Relaxed structures: W2TiMoTe8

In W2TiMoTe8, every Te atom was replaced by S or Se. Each began in the structure of W2TiMoTe8, and the atoms and the lattice relaxed within its symmetry.

W2TiMoSe8 (P3m1), relaxed in rVV10:
{"group": "P3m1", "cell": {"a": 3.393, "c": 26.099}, "sites": [["Mo", "1c", "2/3", "1/3", 0.1253], ["Se", "1a", 0, 0, 0.0612], ["Se", "1a", 0, 0, 0.1895], ["Se", "1a", 0, 0, 0.5603], ["Se", "1a", 0, 0, 0.6891], ["Se", "1c", "2/3", "1/3", 0.3111], ["Se", "1c", "2/3", "1/3", 0.4383], ["Se", "1c", "2/3", "1/3", 0.8109], ["Se", "1c", "2/3", "1/3", 0.9397], ["Ti", "1a", 0, 0, 0.3747], ["W", "1a", 0, 0, 0.8753], ["W", "1c", "2/3", "1/3", 0.6247]]}
